Computed properties of TeSe3O (P1)

The starting structure is a calculated one from the Alexandria database (agm002118695).

How was it computed?
Our DFT code relaxed the cell in HSE06, with our DFT code's soft PAW datasets, plane waves to 420 eV, Gaussian smearing of 0.02 eV, and energies, forces and stresses corrected to twice the k-points along each axis by r2SCAN's change. A copy was also relaxed with r2SCAN (our DFT code).

Computing times, on virtual CPUs of a shared AMD EPYC server
Method | k-points | One run
HSE06 (our DFT code) | 4×3×2 | 1.7 min on 2 CPUs
r2SCAN (our DFT code) | 6×4×3 | 3 min on 1 CPU
r2SCAN+D3(BJ)-ATM (our DFT code) | 6×4×3 | 1.8 min on 1 CPU
r2SCAN50 (our DFT code) | 4×3×2 | 3.2 min on 2 CPUs
One run is the wall time to compute the 10-atom cell from scratch, at fixed geometry with those k-points, plus any analysis of its bands, orbitals and charges, which differs between methods. Semilocal runs correct the energies, forces and stresses of HSE06 (our DFT code) and r2SCAN50 (our DFT code) for a coarse k-mesh, and a single run's time leaves them out.

Spin-orbit coupling is left out of the properties listed below, though the crystal holds Te. The HSE06 k-mesh is coarse, which can put its gap about 0.05 eV off.

Where are the atoms?
data_TeSe3O
_symmetry_space_group_name_H-M 'P1'
_symmetry_Int_Tables_number 1
_cell_length_a 4.509
_cell_length_b 6.48
_cell_length_c 10.448
_cell_angle_alpha 101.8
_cell_angle_beta 96.44
_cell_angle_gamma 96.26
loop_
_atom_site_label
_atom_site_fract_x
_atom_site_fract_y
_atom_site_fract_z
O1 0.2969 0.7978 0.0009
O2 0.722 0.6055 0.8717
Se1 0.1288 0.5531 0.3557
Se2 0.261 0.8611 0.7015
Se3 0.2619 0.2207 0.3772
Se4 0.3993 0.3172 0.0592
Se5 0.8775 0.68 0.534
Se6 0.8918 0.98 0.239
Te1 0.0112 0.0077 0.003
Te2 0.311 0.5717 0.8477

What does the calculation predict?
Band gap (eV): HSE06 gives 2.11, r2SCAN gives 1.40
Formation energy (eV/atom): HSE06 gives −0.176, r2SCAN gives −0.221
Volume per atom (Å³): HSE06 gives 29.42, r2SCAN gives 27.75

In HSE06 the gap is indirect. r2SCAN50 typically makes a semiconductor's gap 2.2 eV too wide. The hybrid r2SCAN50 in our DFT code disagrees on the band gap, giving 4.46 eV. PBEsol in our DFT code disagrees on the volume per atom, giving 24.05 Å³. SOGGA11 in the program VASP has no result, as its relaxation didn't settle in 14 steps.

What is known of its stability?
At 0 K, HSE06 finds no imaginary vibration at the zone centre.